Relaxed structures: Ti2PtSi2

In Ti2PtSi2, a fraction x of the Si atoms was replaced by Ge. Every composition used one cell of 10 atoms with 4 of these sites, and the atoms and the lattice relaxed.

Ti2PtSi2 (P4/mbm), relaxed in PBEsol (our DFT code):
{"group": "P4/mbm", "cell": {"a": 6.179, "c": 3.794}, "sites": [["Pt", "2b", 0, 0, 0.5], ["Si", "4h", 0.1324, 0.3676, 0.5], ["Ti", "4g", 0.1674, 0.6674, 0]]}

Ti2PtSi2 (P4/mbm), relaxed in GAM (VASP):
{"group": "P4/mbm", "cell": {"a": 6.216, "c": 3.634}, "sites": [["Pt", "2b", 0, 0, 0.5], ["Si", "4h", 0.1299, 0.3701, 0.5], ["Ti", "4g", 0.1687, 0.6687, 0]]}

Ti2PtSi2 (P4/mbm), relaxed in r2SCAN+SOC (our DFT code):
{"group": "P4/mbm", "cell": {"a": 6.192, "c": 3.827}, "sites": [["Pt", "2b", 0, 0, 0.5], ["Si", "4h", 0.1321, 0.3679, 0.5], ["Ti", "4g", 0.1676, 0.6676, 0]]}

Ti2PtSi2 (P4/mbm), relaxed in HSE12s (our DFT code):
{"group": "P4/mbm", "cell": {"a": 6.18, "c": 3.784}, "sites": [["Pt", "2b", 0, 0, 0.5], ["Si", "4h", 0.1317, 0.3683, 0.5], ["Ti", "4g", 0.1686, 0.6686, 0]]}

Ti2PtSi2 (P4/mbm), relaxed in HSE06 (our DFT code):
{"group": "P4/mbm", "cell": {"a": 6.187, "c": 3.797}, "sites": [["Pt", "2b", 0, 0, 0.5], ["Si", "4h", 0.1318, 0.3682, 0.5], ["Ti", "4g", 0.1682, 0.6682, 0]]}

Ti2PtSiGe (Pmc21), relaxed in PBEsol (our DFT code):
{"group": "Pmc2_1", "cell": {"a": 3.791, "b": 6.287, "c": 6.277}, "sites": [["Ge", "2b", 0.5, 0.3835, 0.8676], ["Pt", "2b", 0.5, 0.2372, 0.4962], ["Si", "2b", 0.5, 0.1164, 0.1345], ["Ti", "2a", 0, 0.079, 0.8322], ["Ti", "2a", 0, 0.4145, 0.1696]]}

Ti2PtSiGe (Pmc21), relaxed in GAM (VASP):
{"group": "Pmc2_1", "cell": {"a": 3.664, "b": 6.361, "c": 6.346}, "sites": [["Ge", "2b", 0.5, 0.3803, 0.8686], ["Pt", "2b", 0.5, 0.24, 0.4965], ["Si", "2b", 0.5, 0.1168, 0.1316], ["Ti", "2a", 0, 0.0748, 0.8327], ["Ti", "2a", 0, 0.4102, 0.1706]]}

Ti2PtSiGe (Pmc21), relaxed in r2SCAN+SOC (our DFT code):
{"group": "Pmc2_1", "cell": {"a": 3.827, "b": 6.305, "c": 6.293}, "sites": [["Ge", "2b", 0.5, 0.3833, 0.868], ["Pt", "2b", 0.5, 0.2359, 0.496], ["Si", "2b", 0.5, 0.117, 0.1342], ["Ti", "2a", 0, 0.0783, 0.8318], ["Ti", "2a", 0, 0.4142, 0.17]]}

Ti2PtSiGe (Pmc21), relaxed in HSE12s (our DFT code):
{"group": "Pmc2_1", "cell": {"a": 3.783, "b": 6.295, "c": 6.283}, "sites": [["Ge", "2b", 0.5, 0.3834, 0.8682], ["Pt", "2b", 0.5, 0.2355, 0.4964], ["Si", "2b", 0.5, 0.1174, 0.1341], ["Ti", "2a", 0, 0.0772, 0.8308], ["Ti", "2a", 0, 0.4148, 0.1706]]}

Ti2PtSiGe (Pmc21), relaxed in HSE06 (our DFT code):
{"group": "Pmc2_1", "cell": {"a": 3.799, "b": 6.3, "c": 6.289}, "sites": [["Ge", "2b", 0.5, 0.3833, 0.8681], ["Pt", "2b", 0.5, 0.2358, 0.4963], ["Si", "2b", 0.5, 0.1172, 0.1342], ["Ti", "2a", 0, 0.0779, 0.8313], ["Ti", "2a", 0, 0.4145, 0.1701]]}

Ti4Pt2SiGe3 (Amm2), relaxed in PBEsol (our DFT code):
{"group": "Amm2", "cell": {"a": 3.787, "b": 8.93, "c": 8.988}, "sites": [["Ge", "2b", 0.5, 0, 0.1328], ["Ge", "4e", 0.5, 0.1352, 0.4991], ["Pt", "4e", 0.5, 0.2425, 0.7518], ["Si", "2b", 0.5, 0, 0.8672], ["Ti", "2a", 0, 0, 0.3303], ["Ti", "2a", 0, 0, 0.6726], ["Ti", "4d", 0, 0.1662, 0.9977]]}

Ti2PtGe2 (P4/mbm), relaxed in PBEsol (our DFT code):
{"group": "P4/mbm", "cell": {"a": 6.386, "c": 3.784}, "sites": [["Ge", "4h", 0.1346, 0.3654, 0.5], ["Pt", "2b", 0, 0, 0.5], ["Ti", "4g", 0.1689, 0.6689, 0]]}

Ti2PtGe2 (P4/mbm), relaxed in GAM (VASP):
{"group": "P4/mbm", "cell": {"a": 6.508, "c": 3.682}, "sites": [["Ge", "4h", 0.133, 0.367, 0.5], ["Pt", "2b", 0, 0, 0.5], ["Ti", "4g", 0.1684, 0.6684, 0]]}

Ti2PtGe2 (P4/mbm), relaxed in r2SCAN+SOC (our DFT code):
{"group": "P4/mbm", "cell": {"a": 6.406, "c": 3.824}, "sites": [["Ge", "4h", 0.1344, 0.3656, 0.5], ["Pt", "2b", 0, 0, 0.5], ["Ti", "4g", 0.1693, 0.6693, 0]]}

Ti2PtGe2 (P4/mbm), relaxed in HSE12s (our DFT code):
{"group": "P4/mbm", "cell": {"a": 6.396, "c": 3.782}, "sites": [["Ge", "4h", 0.134, 0.366, 0.5], ["Pt", "2b", 0, 0, 0.5], ["Ti", "4g", 0.1703, 0.6703, 0]]}

Ti2PtGe2 (P4/mbm), relaxed in HSE06 (our DFT code):
{"group": "P4/mbm", "cell": {"a": 6.402, "c": 3.795}, "sites": [["Ge", "4h", 0.1341, 0.3659, 0.5], ["Pt", "2b", 0, 0, 0.5], ["Ti", "4g", 0.1699, 0.6699, 0]]}
